Relaxed structures: In4Al3P5As2

Hydrostatic pressure was applied to In4Al3P5As2. The atoms and the lattice relaxed at each pressure.

In4Al3P5As2 (R3m), at 2 GPa, relaxed in HSE06 (VASP):
{"group": "R3m", "cell": {"a": 4.044, "c": 69.499}, "sites": [["Al", "3a", 0, 0, 0.286], ["Al", "3a", 0, 0, 0.4283], ["Al", "3a", 0, 0, 0.8569], ["As", "3a", 0, 0, 0.1792], ["As", "3a", 0, 0, 0.8918], ["In", "3a", 0, 0, 0.1416], ["In", "3a", 0, 0, 0.5731], ["In", "3a", 0, 0, 0.7152], ["In", "3a", 0, 0, 0.9993], ["P", "3a", 0, 0, 0.0356], ["P", "3a", 0, 0, 0.3197], ["P", "3a", 0, 0, 0.4619], ["P", "3a", 0, 0, 0.6096], ["P", "3a", 0, 0, 0.7518]]}

In4Al3P5As2 (R3m), at 2 GPa, relaxed in PBEsol (VASP):
{"group": "R3m", "cell": {"a": 4.036, "c": 69.311}, "sites": [["Al", "3a", 0, 0, 0.286], ["Al", "3a", 0, 0, 0.4281], ["Al", "3a", 0, 0, 0.8569], ["As", "3a", 0, 0, 0.1791], ["As", "3a", 0, 0, 0.8918], ["In", "3a", 0, 0, 0.1415], ["In", "3a", 0, 0, 0.5733], ["In", "3a", 0, 0, 0.7152], ["In", "3a", 0, 0, 0.9994], ["P", "3a", 0, 0, 0.0356], ["P", "3a", 0, 0, 0.3198], ["P", "3a", 0, 0, 0.4619], ["P", "3a", 0, 0, 0.6097], ["P", "3a", 0, 0, 0.7518]]}

In4Al3P5As2 (R3m), at 2 GPa, relaxed in r2SCAN (VASP):
{"group": "R3m", "cell": {"a": 4.045, "c": 69.561}, "sites": [["Al", "3a", 0, 0, 0.1431], ["Al", "3a", 0, 0, 0.5717], ["Al", "3a", 0, 0, 0.714], ["As", "3a", 0, 0, 0.1083], ["As", "3a", 0, 0, 0.8208], ["In", "3a", 0, 0, 0.0007], ["In", "3a", 0, 0, 0.2847], ["In", "3a", 0, 0, 0.4268], ["In", "3a", 0, 0, 0.8584], ["P", "3a", 0, 0, 0.2481], ["P", "3a", 0, 0, 0.3904], ["P", "3a", 0, 0, 0.5381], ["P", "3a", 0, 0, 0.6804], ["P", "3a", 0, 0, 0.9644]]}

In4Al3P5As2 (R3m), at 4 GPa, relaxed in HSE06 (VASP):
{"group": "R3m", "cell": {"a": 4.012, "c": 68.978}, "sites": [["Al", "3a", 0, 0, 0.1431], ["Al", "3a", 0, 0, 0.5718], ["Al", "3a", 0, 0, 0.714], ["As", "3a", 0, 0, 0.1083], ["As", "3a", 0, 0, 0.8208], ["In", "3a", 0, 0, 0.0007], ["In", "3a", 0, 0, 0.2847], ["In", "3a", 0, 0, 0.4268], ["In", "3a", 0, 0, 0.8584], ["P", "3a", 0, 0, 0.2481], ["P", "3a", 0, 0, 0.3904], ["P", "3a", 0, 0, 0.5381], ["P", "3a", 0, 0, 0.6803], ["P", "3a", 0, 0, 0.9644]]}

In4Al3P5As2 (R3m), at 4 GPa, relaxed in PBEsol (VASP):
{"group": "R3m", "cell": {"a": 4.003, "c": 68.77}, "sites": [["Al", "3a", 0, 0, 0.1432], ["Al", "3a", 0, 0, 0.5719], ["Al", "3a", 0, 0, 0.714], ["As", "3a", 0, 0, 0.1083], ["As", "3a", 0, 0, 0.8209], ["In", "3a", 0, 0, 0.0006], ["In", "3a", 0, 0, 0.2847], ["In", "3a", 0, 0, 0.4266], ["In", "3a", 0, 0, 0.8585], ["P", "3a", 0, 0, 0.2482], ["P", "3a", 0, 0, 0.3902], ["P", "3a", 0, 0, 0.5382], ["P", "3a", 0, 0, 0.6803], ["P", "3a", 0, 0, 0.9644]]}

In4Al3P5As2 (R3m), at 4 GPa, relaxed in r2SCAN (VASP):
{"group": "R3m", "cell": {"a": 4.013, "c": 69.04}, "sites": [["Al", "3a", 0, 0, 0.286], ["Al", "3a", 0, 0, 0.4282], ["Al", "3a", 0, 0, 0.8568], ["As", "3a", 0, 0, 0.1792], ["As", "3a", 0, 0, 0.8916], ["In", "3a", 0, 0, 0.1416], ["In", "3a", 0, 0, 0.5732], ["In", "3a", 0, 0, 0.7153], ["In", "3a", 0, 0, 0.9993], ["P", "3a", 0, 0, 0.0356], ["P", "3a", 0, 0, 0.3196], ["P", "3a", 0, 0, 0.4619], ["P", "3a", 0, 0, 0.6097], ["P", "3a", 0, 0, 0.7519]]}

In4Al3P5As2 (R3m), at 6 GPa, relaxed in HSE06 (VASP):
{"group": "R3m", "cell": {"a": 3.983, "c": 68.504}, "sites": [["Al", "3a", 0, 0, 0.1432], ["Al", "3a", 0, 0, 0.5718], ["Al", "3a", 0, 0, 0.7141], ["As", "3a", 0, 0, 0.1084], ["As", "3a", 0, 0, 0.8208], ["In", "3a", 0, 0, 0.0007], ["In", "3a", 0, 0, 0.2846], ["In", "3a", 0, 0, 0.4268], ["In", "3a", 0, 0, 0.8584], ["P", "3a", 0, 0, 0.2481], ["P", "3a", 0, 0, 0.3903], ["P", "3a", 0, 0, 0.5381], ["P", "3a", 0, 0, 0.6804], ["P", "3a", 0, 0, 0.9644]]}

In4Al3P5As2 (R3m), at 6 GPa, relaxed in PBEsol (VASP):
{"group": "R3m", "cell": {"a": 3.974, "c": 68.28}, "sites": [["Al", "3a", 0, 0, 0.2859], ["Al", "3a", 0, 0, 0.428], ["Al", "3a", 0, 0, 0.8568], ["As", "3a", 0, 0, 0.1791], ["As", "3a", 0, 0, 0.8917], ["In", "3a", 0, 0, 0.1415], ["In", "3a", 0, 0, 0.5734], ["In", "3a", 0, 0, 0.7154], ["In", "3a", 0, 0, 0.9994], ["P", "3a", 0, 0, 0.0356], ["P", "3a", 0, 0, 0.3197], ["P", "3a", 0, 0, 0.4618], ["P", "3a", 0, 0, 0.6098], ["P", "3a", 0, 0, 0.7519]]}

In4Al3P5As2 (R3m), at 6 GPa, relaxed in r2SCAN (VASP):
{"group": "R3m", "cell": {"a": 3.984, "c": 68.569}, "sites": [["Al", "3a", 0, 0, 0.1432], ["Al", "3a", 0, 0, 0.5718], ["Al", "3a", 0, 0, 0.7141], ["As", "3a", 0, 0, 0.1084], ["As", "3a", 0, 0, 0.8208], ["In", "3a", 0, 0, 0.0006], ["In", "3a", 0, 0, 0.2846], ["In", "3a", 0, 0, 0.4267], ["In", "3a", 0, 0, 0.8583], ["P", "3a", 0, 0, 0.2481], ["P", "3a", 0, 0, 0.3903], ["P", "3a", 0, 0, 0.5382], ["P", "3a", 0, 0, 0.6804], ["P", "3a", 0, 0, 0.9644]]}
